Relaxed structures: LiO4Br

In a sheet of LiO4Br, one Br atom in 4 was replaced by S, Cl or Se. All runs used one cell of 24 atoms, in which the atoms and the in-plane lattice relaxed.

S substituting for Br in a sheet of LiO4Br, 1 in 4, spin-polarized, relaxed in PBEsol (VASP):
24
Lattice="8.761 0 0 0 8.761 0 0 0 14.9239" pbc="T T F"
O 3.433 0.939 6.508
O 0.939 3.433 6.508
O 5.326 3.435 6.511
O 3.435 5.326 6.511
O 7.822 5.328 6.508
O 5.328 7.822 6.508
O 7.89 0.871 6.64
O 0.871 7.89 6.64
Li 6.604 2.157 7.443
Li 2.157 6.604 7.443
S 0 0 7.462
Br 4.381 0 7.462
Li 2.157 2.157 7.481
Br 0 4.381 7.462
Br 4.381 4.381 7.462
Li 6.604 6.604 7.481
O 0.871 0.871 8.284
O 7.89 7.89 8.284
O 5.328 0.939 8.416
O 3.435 3.435 8.412
O 7.822 3.433 8.416
O 0.939 5.328 8.416
O 5.326 5.326 8.412
O 3.433 7.822 8.416

Cl substituting for Br in a sheet of LiO4Br, 1 in 4, relaxed in PBEsol (VASP):
24
Lattice="8.7409 0 0 0 8.7409 0 0 0 14.9239" pbc="T T F"
O 3.423 0.938 6.508
O 0.938 3.423 6.508
O 5.317 3.424 6.513
O 3.424 5.317 6.513
O 7.803 5.318 6.508
O 5.318 7.803 6.508
O 7.903 0.838 6.617
O 0.838 7.903 6.617
Cl 0 0 7.462
Br 4.37 0 7.462
Li 2.145 2.145 7.468
Li 6.596 2.145 7.456
Br 0 4.37 7.462
Br 4.37 4.37 7.462
Li 2.145 6.596 7.456
Li 6.596 6.596 7.468
O 0.838 0.838 8.307
O 7.903 7.903 8.307
O 5.318 0.938 8.416
O 3.424 3.424 8.411
O 7.803 3.423 8.416
O 0.938 5.318 8.416
O 5.317 5.317 8.411
O 3.423 7.803 8.416

Se substituting for Br in a sheet of LiO4Br, 1 in 4, spin-polarized, relaxed in PBEsol (VASP):
24
Lattice="8.8381 0 0 0 8.8381 0 0 0 14.9239" pbc="T T F"
O 3.476 0.946 6.51
O 7.858 0.98 6.541
O 0.946 3.476 6.51
O 5.364 3.474 6.511
O 3.474 5.364 6.511
O 7.893 5.362 6.51
O 0.98 7.858 6.541
O 5.362 7.893 6.51
Se 0 0 7.462
Br 4.419 0 7.462
Li 2.21 2.21 7.465
Li 6.628 2.21 7.459
Br 0 4.419 7.462
Br 4.419 4.419 7.462
Li 2.21 6.628 7.459
Li 6.628 6.628 7.465
O 5.362 0.946 8.414
O 0.98 0.98 8.383
O 3.474 3.474 8.413
O 7.893 3.476 8.414
O 0.946 5.362 8.414
O 5.364 5.364 8.413
O 3.476 7.893 8.414
O 7.858 7.858 8.383
